Orthorhombic InLi3S2 from first principles

InLi3S2 was modelled from InCu3O2 (Cmme; itself made from Cu2O by substitution) by replacing Cu by Li, then replacing O by S.

How was it computed?
We optimised the atoms and lattice with plane-wave PBEsol in VASP, keeping the symmetry. For comparison we relaxed it with the machine-learned potential SevenNet-l3i5.

Computing times, on virtual CPUs of a shared server
Method | k-points | One run
PBEsol (VASP) | 5×5×3 | 4.2 min on 1 CPU
SCAN (VASP) | 5×5×3 | 8 min on 1 CPU
SevenNet-l3i5 | n/a | under 1 s on 1 CPU
One run is the wall time to compute the 12-atom cell from scratch, at fixed geometry with those k-points, plus any analysis of its bands, orbitals and charges, which differs between methods.

A machine-learned potential finds that this structure, once disturbed, distorts and gains at least 169 meV per atom. The formation energy's elemental references include the S8 molecule.

What does the calculation predict?
Property | PBEsol | SevenNet-l3i5
Formation energy (eV/atom) | −0.713 | −0.772
Volume per atom (Å³) | 25.17 | 26.05
Highest TO phonon at Γ (cm⁻¹) | n/a | 522

It has no band gap in PBEsol.

What is known of its stability?
At 0 K, local-orbital revPBE+D3(BJ) in the program CP2K finds it unstable, with imaginary vibration at the zone centre (down to 145i cm⁻¹).

Where are the atoms?
The crystal is orthorhombic (Cmme). Its primitive cell in JSON:
{"lattice_angstrom": [[4.5522, -3.4923, 0.0], [4.5522, 3.4923, 0.0], [0.0, 0.0, 9.5011]], "species": ["S", "S", "S", "S", "Li", "Li", "Li", "Li", "Li", "Li", "In", "In"], "fractional": [[0.25, 0.75, 0.1516], [0.75, 0.25, 0.8484], [0.25, 0.75, 0.5469], [0.75, 0.25, 0.4531], [0.4579, 0.5421, 0.3362], [0.0421, 0.9579, 0.3362], [0.5421, 0.4579, 0.6638], [0.5, 0.0, 0.5], [0.0, 0.5, 0.5], [0.9579, 0.0421, 0.6638], [0.5, 0.0, 0.0], [0.0, 0.5, 0.0]]}